Relaxed structures: Fe3Ag

One point defect at a time was put into Fe3Ag: Fe vacancy; Ag vacancy; Fe-on-Ag antisite. The perfect cell has 32 atoms. Its lattice was held, and the atoms relaxed.

Fe3Ag (Pm-3m), spin-polarized, relaxed in r2SCAN:
{"group": "Pm-3m", "cell": {"a": 3.778}, "sites": [["Ag", "1b", 0.5, 0.5, 0.5], ["Fe", "3d", 0, 0, 0.5]]}

A neutral Fe vacancy in Fe3Ag (Pm-3m), 32-atom cell, spin-polarized, relaxed in PBEsol:
{"group": "P4/mmm", "cell": {"a": 7.388, "c": 7.388}, "sites": [["Ag", "4j", 0.2334, 0.2334, 0], ["Ag", "4k", 0.2554, 0.2554, 0.5], ["Fe", "1b", 0, 0, 0.5], ["Fe", "1c", 0.5, 0.5, 0], ["Fe", "1d", 0.5, 0.5, 0.5], ["Fe", "2e", 0, 0.5, 0.5], ["Fe", "2f", 0, 0.5, 0], ["Fe", "8s", 0, 0.2552, 0.2604], ["Fe", "8t", 0.2496, 0.5, 0.2407]]}

A neutral Ag vacancy in Fe3Ag (Pm-3m), 32-atom cell, spin-polarized, relaxed in PBEsol:
{"group": "Pm-3m", "cell": {"a": 7.388}, "sites": [["Ag", "1b", 0.5, 0.5, 0.5], ["Ag", "3c", 0, 0.5, 0.5], ["Ag", "3d", 0, 0, 0.5], ["Fe", "12i", 0, 0.2418, 0.2418], ["Fe", "12j", 0.2492, 0.2492, 0.5]]}

A neutral Fe-on-Ag antisite in Fe3Ag (Pm-3m), 32-atom cell, spin-polarized, relaxed in PBEsol:
{"group": "Pm-3m", "cell": {"a": 7.388}, "sites": [["Ag", "1b", 0.5, 0.5, 0.5], ["Ag", "3c", 0, 0.5, 0.5], ["Ag", "3d", 0, 0, 0.5], ["Fe", "1a", 0, 0, 0], ["Fe", "12i", 0, 0.2452, 0.2452], ["Fe", "12j", 0.25, 0.25, 0.5]]}

A neutral Fe-on-Ag antisite in Fe3Ag (Pm-3m), 32-atom cell, spin-polarized, relaxed in r2SCAN:
{"group": "Pm-3m", "cell": {"a": 7.557}, "sites": [["Ag", "1b", 0.5, 0.5, 0.5], ["Ag", "3c", 0, 0.5, 0.5], ["Ag", "3d", 0, 0, 0.5], ["Fe", "1a", 0, 0, 0], ["Fe", "12i", 0, 0.2445, 0.2445], ["Fe", "12j", 0.2491, 0.2491, 0.5]]}
